Relaxed structures: Mo2Se3Te

Biaxial strain was applied to Mo2Se3Te in the (010) plane. Positive strain is tensile. Indices refer to the conventional cell of the ordered crystal (Imm2). On the hexagonal axes of the simpler crystal in which Se and Te aren't told apart, (010) is of the type {0001}. The atoms and the rest of the lattice relaxed, so that the only stress is the imposed one.

Mo2Se3Te (Imm2), -0.75% biaxial strain in the (010) plane, relaxed in PBE+D3(BJ) (VASP):
{"group": "Imm2", "cell": {"a": 3.308, "b": 26.174, "c": 5.719}, "sites": [["Mo", "2a", 0, 0, 0.658], ["Mo", "2b", 0, 0.5, 0.6748], ["Mo", "4d", 0, 0.2503, 0.3335], ["Se", "4d", 0, 0.0646, 0.3317], ["Se", "4d", 0, 0.1863, 0.6652], ["Se", "4d", 0, 0.3137, 0.6688], ["Te", "4d", 0, 0.4286, 0.3344]]}

Mo2Se3Te (Imm2), +0.75% biaxial strain in the (010) plane, relaxed in PBE+D3(BJ) (VASP):
{"group": "Imm2", "cell": {"a": 3.358, "b": 25.998, "c": 5.805}, "sites": [["Mo", "2a", 0, 0, 0.3432], ["Mo", "2b", 0, 0.5, 0.324], ["Mo", "4d", 0, 0.2503, 0.6665], ["Se", "4d", 0, 0.0645, 0.6684], ["Se", "4d", 0, 0.1865, 0.3347], ["Se", "4d", 0, 0.3134, 0.3313], ["Te", "4d", 0, 0.4291, 0.6655]]}

Mo2Se3Te (Imm2), +1.5% biaxial strain in the (010) plane, relaxed in PBE+D3(BJ) (VASP):
{"group": "Imm2", "cell": {"a": 3.383, "b": 25.912, "c": 5.848}, "sites": [["Mo", "2a", 0, 0, 0.6563], ["Mo", "2b", 0, 0.5, 0.6765], ["Mo", "4d", 0, 0.2503, 0.3335], ["Se", "4d", 0, 0.0644, 0.3315], ["Se", "4d", 0, 0.1866, 0.6653], ["Se", "4d", 0, 0.3133, 0.6687], ["Te", "4d", 0, 0.4293, 0.3345]]}

Mo2Se3Te (Imm2), +1.5% biaxial strain in the (010) plane, other dimensions held, relaxed in PBE+D3(BJ) (VASP):
{"group": "Imm2", "cell": {"a": 3.383, "b": 26.085, "c": 5.848}, "sites": [["Mo", "2a", 0, 0, 0.6763], ["Mo", "2b", 0, 0.5, 0.6564], ["Mo", "4d", 0, 0.2497, 0.3336], ["Se", "4d", 0, 0.187, 0.6686], ["Se", "4d", 0, 0.313, 0.6654], ["Se", "4d", 0, 0.436, 0.3315], ["Te", "4d", 0, 0.0703, 0.3345]]}
